Tetragonal TaRuCoPt from first principles

This crystal was built from TaRuCoAl (P4mm; itself made from RuAl by substitution) by replacing Al by Pt.

Method
PBE: plane-wave DFT (VASP), gave the structure
PET-OMat-S: machine-learned potential, relaxed for itself
MS2: meta-GGA DFT (GPAW), at the PBE geometry

Computing times, on virtual CPUs of a shared server
Method | k-points | One run
PBE (VASP) | 11×11×6 | not given
MS2 (GPAW) | 11×11×6 | 7.6 min on 8 CPUs
PET-OMat-S | n/a | under 1 s on 1 CPU
One run is the wall time to compute the 4-atom cell from scratch, at fixed geometry with those k-points, plus any analysis of its bands, orbitals and charges, which differs between methods.

A machine-learned potential finds that this structure, once disturbed, distorts and gains at least 45 meV per atom. The plasma energy is the unscreened one, from the bands' slopes on the Fermi surface, which was sampled on a fine grid of its own, and not on the k-mesh. It is not the plasmon's energy, which is shifted by transitions between bands. Among metals that have been measured, Drude fits to optical data mostly come within 10% of such values for simple and noble metals. They are up to about 40% lower for transition metals and their compounds, and lower still for strongly correlated ones. The mean over directions is a root mean square. Spin-orbit coupling can matter with Pt and Ta: in tests on metals with 5d elements, it lowered the plasma energy by 5% typically and 17% at most. The spins were started parallel, and another order may lie lower.

Structure
Tetragonal, P4mm (No. 99), with a = 3.225 Å, c = 5.603 Å
Pt 1a (0, 0, 0.477)
Co 1b (1/2, 1/2, 0.255)
Ru 1b (1/2, 1/2, 0.754)
Ta 1a (0, 0, 0.014)

Properties
Formation energy (eV/atom): PBE gives −0.157, PET-OMat-S gives −0.167
Spin moment per atom (μB): PBE gives 0.04, MS2 gives 0.27
Volume per atom (Å³): PBE gives 14.57, PET-OMat-S gives 14.66
Drude plasma energy (mean over directions), in eV: PBE gives 4.08

It has no band gap in PBE, and the states at the Fermi level are mainly Co d, Ru d and Pt d. With 15×15×8 k-points in place of 11×11×6, PBE gives a spin moment per atom of 0.00 μB.

Stability
At 0 K, PET-OMat-S finds it unstable against strain.